Relaxed structures: SiGe

One point defect at a time was put into SiGe: Si vacancy; Ge vacancy; Si-on-Ge antisite. The perfect cell has 32 atoms. Its lattice was held, and the atoms relaxed.

A neutral Ge vacancy in SiGe (Pmma), 32-atom cell, relaxed in PBEsol (GPAW):
{"group": "Fmm2", "cell": {"a": 15.71, "b": 15.746, "c": 11.096}, "sites": [["Ge", "4a", 0, 0, 0.7472], ["Ge", "8b", 0.25, 0.25, 0.2477], ["Ge", "8c", 0, 0.2305, 0.2443], ["Ge", "8d", 0.0949, 0, 0.3814], ["Ge", "8d", 0.1344, 0, 0.8706], ["Ge", "8d", 0.2309, 0, 0.2485], ["Ge", "16e", 0.1232, 0.2465, 0.3787], ["Si", "8c", 0, 0.0953, 0.1174], ["Si", "8c", 0, 0.134, 0.6297], ["Si", "16e", 0.1233, 0.1233, 0.9979], ["Si", "16e", 0.1236, 0.1235, 0.5083], ["Si", "16e", 0.2464, 0.1239, 0.1217]]}

A neutral Si-on-Ge antisite in SiGe (Pmma), 32-atom cell, relaxed in PBEsol (GPAW):
{"group": "Fmm2", "cell": {"a": 15.71, "b": 15.746, "c": 11.096}, "sites": [["Ge", "4a", 0, 0, 0.747], ["Ge", "8b", 0.25, 0.25, 0.2471], ["Ge", "8c", 0, 0.2494, 0.2471], ["Ge", "8d", 0.123, 0, 0.3759], ["Ge", "8d", 0.1253, 0, 0.8779], ["Ge", "8d", 0.2495, 0, 0.247], ["Ge", "16e", 0.1248, 0.2498, 0.8783], ["Si", "4a", 0, 0, 0.2471], ["Si", "8c", 0, 0.1229, 0.1242], ["Si", "8c", 0, 0.1253, 0.6222], ["Si", "16e", 0.1247, 0.1247, 0.5022], ["Si", "16e", 0.1248, 0.1247, 0.0034], ["Si", "16e", 0.2498, 0.1248, 0.6219]]}
